Orthorhombic Ba2La2S5 from first principles

Ba2La2S5 was built from Ba2Lu2O5 (Ima2) by replacing O by S, then replacing Lu by La.

PBEsol: plane-wave DFT (VASP), gave the structure
HSE06: hybrid DFT (VASP), at the PBEsol geometry
PET-OMAD-S: machine-learned potential, relaxed for itself
B3LYP: hybrid DFT (VASP), at the PBEsol geometry

Computing times, on virtual CPUs of a shared AMD EPYC server
Method | k-points | One run
PBEsol (VASP) | 3×3×3 | 7.4 min on 6 CPUs
B3LYP (VASP) | 2×2×2 | 7.3 min on 16 CPUs
HSE06 (VASP) | 2×2×2 | 7.5 min on 16 CPUs
PET-OMAD-S | n/a | under 1 s on 1 CPU
One run is the wall time to compute the 18-atom cell from scratch, at fixed geometry with those k-points, plus any analysis of its bands, orbitals and charges, which differs between methods.

The formation energy's elemental references include the S8 molecule. B3LYP is a global hybrid with parameters that were fitted to molecules.

Band gap (eV): PBEsol gives 2.07, HSE06 gives 3.07, B3LYP gives 3.54
Formation energy (eV/atom): PBEsol gives −2.039, PET-OMAD-S gives −1.951
Volume per atom (Å³): PBEsol gives 31.94, PET-OMAD-S gives 32.05
Harmonic-mean electron mass (m_e): PBEsol gives 0.674
Harmonic-mean hole mass (m_e): PBEsol gives 0.70

In PBEsol the gap is direct; the valence edge is mainly S p; the conduction edge is mainly La d. PBEsol in the program GPAW has no result, as it didn't converge within the allowed steps.

At 0 K, PET-OMAD-S finds a vibration that is very soft or unstable.

data_Ba2La2S5
_symmetry_space_group_name_H-M 'Ima2'
_symmetry_Int_Tables_number 46
_cell_length_a 19.3
_cell_length_b 7.886
_cell_length_c 7.556
_cell_angle_alpha 90
_cell_angle_beta 90
_cell_angle_gamma 90
loop_
_atom_site_label
_atom_site_fract_x
_atom_site_fract_y
_atom_site_fract_z
S1 0.25 0.1071 0.0881
S2 0.0281 0.2366 0.2456
S3 0.1398 0.6034 0.0809
Ba1 0.1032 0.5293 0.4836
La1 0 0 0.5065
La2 0.25 0.0655 0.456

Ba has 7 S at 3.07 to 3.62 Å.